Computed properties of Si3Ge3P8 (Pm)

This crystal was modelled from Si3N4 (P63/m) by replacing 50% of the Si by Ge in an ordered pattern, then replacing N by P.

How was it computed?
The geometry is from PBE (VASP, 520 eV cutoff) under symmetry constraints.

Computing times, on virtual CPUs of a shared server
Method | k-points | One run
PBE (VASP) | 4×4×8 | 3 min on 6 CPUs
One run is the wall time to compute the 14-atom cell from scratch, at fixed geometry with those k-points, plus any analysis of its bands, orbitals and charges, which differs between methods.

An atom moved by 0.8 Å as the cell relaxed, so its bonds may not be those that it was built with. A machine-learned potential finds that this structure, once disturbed, distorts and gains at least 28 meV per atom. The density of states is a broadened average over interpolated bands, and can be 20% or more from the value at the Fermi level itself. The formation energy's elemental references include orthorhombic P.

What does the calculation predict?
Formation energy (eV/atom): PBE gives 0.118
Volume per atom (Å³): PBE gives 22.04
Density of states within 0.4 eV of E_F (states/eV per atom): PBE gives 0.21

It has no band gap in PBE. The machine-learned potential PET-MAD-S 1.6 has no result, as it relaxes the crystal to another structure.

What is known of its stability?
In PBE it is unstable against its elements.

Where are the atoms?
data_Si3Ge3P8
_symmetry_space_group_name_H-M 'Pm'
_symmetry_Int_Tables_number 6
_cell_length_a 9.788
_cell_length_b 3.66
_cell_length_c 9.827
_cell_angle_alpha 90
_cell_angle_beta 118.78
_cell_angle_gamma 90
loop_
_atom_site_label
_atom_site_fract_x
_atom_site_fract_y
_atom_site_fract_z
P1 0.6607 0.5 0.3161
P2 0.3403 0 0.6665
P3 0.0339 0.5 0.629
P4 0.7836 0 0.7511
P5 0.2334 0 0.0148
P6 0.6131 0.5 0.9701
P7 0.9658 0 0.3285
P8 0.3809 0.5 0.3885
Ge1 0.7721 0.5 0.5937
Si1 0.5961 0 0.8224
Si2 0.1732 0 0.7625
Si3 0.8218 0.5 0.2109
Ge2 0.3908 0.5 0.1516
Ge3 0.2342 0 0.3942